Fe4MnSi3 (Amm2)

The starting structure is Materials Project mp-1221713.

Method
VASP relaxed the atoms and the lattice in PBE, with PBE PAW potentials (Si, Mn_pv, Fe_pv), a 520 eV cutoff, Gaussian smearing of 0.1 eV and 6×5×5 k-points along the computed cell's own vectors. The spins are collinear and spin–orbit coupling is left out, so no moment has an orbital part. An atom's moment is the part within a sphere round it, so the atoms' moments needn't add up to the cell's. In a test, such moments on V to Ni lay typically 0.2 to 0.4 μB from measured ordered moments. In a test, a search of spin orders like the one below ended with antiparallel spins for three in four known antiferromagnets, and with parallel ones for seven in eight ferromagnets.

Computing times, on virtual CPUs of a shared Intel Xeon server
Method | k-points | Work | Runs | Total CPU time
PBE (VASP) | 6×5×5 | 1 cell of 16 atoms, relaxed | 5 | 19 h
A total includes any relaxation, mostly from another method's geometry, and further runs for band edges, spin states, other properties or references, whose cells and meshes can differ.

The PBE formation energy is against the pure elements, each relaxed by the same method, and has no fitted corrections. In a test on known compounds, such values lay typically 0.05 eV per atom from measured enthalpies, and over 0.18 in one case of ten. It doesn't show whether the crystal is stable against other compounds.

Structure
The crystal is orthorhombic, Amm2 (No. 38), with a = 4.681 Å, b = 11.622 Å, c = 6.790 Å. These and the sites are of the conventional cell, and the computed one has 16 atoms.

Element | Site | Position | Spin moment in PBE (μB)
Si | 4d | 0, 0.3015, 0.2970 | −0.08
Si | 2a | 0, 0, 0.4072 | −0.08
Si | 4e | 1/2, 0.1970, 0.1973 | −0.08
Si | 2b | 1/2, 0, 0.6069 | −0.08
Mn | 4d | 0, 0.1149, 0.1156 | 2.66
Fe | 8f | 0.2495, 0.1684, 0.4989 | 1.40
Fe | 2a | 0, 0, 0.7605 | 1.78
Fe | 4e | 1/2, 0.3797, 0.3793 | 1.89
Fe | 2b | 1/2, 0, 0.2501 | 1.76

Results
Property | Method and value
Net spin moment of the 16-atom cell | PBE gives 17.27 μB
Formation energy | PBE gives −0.376 eV/atom
Volume | PBE gives 11.54 Å³ per atom

In PBE the state given has parallel spins, and no gap or one of under 0.1 eV. Its spins started with sizes of 4 μB on Mn and 3 μB on Fe. The crystal was first relaxed from a start with parallel spins, and two other patterns of signs were then tried at that geometry. The first state is the one given. The nearest other had antiparallel spins that don't cancel, with a net moment of 11.93 μB for this cell, and lay 14 meV per atom of Fe or Mn above it. An order that wasn't tried may lie lower. The relaxation kept the symmetry of the atoms and their starting spins. Any distortions of under 0.02 Å were then averaged out.

Experiment
The measured ordered moment of Fe is 1 μB at 77 K (Binczycka et al., 1973; on samples of about this composition whose sites are disordered; it includes the orbital moment). The measured saturation moment per atom is 0.9523 μB at 20 K (Maraytta, 2021; on samples of about this composition whose sites are disordered; it includes the orbital moment), while PBE gives 1.08 μB.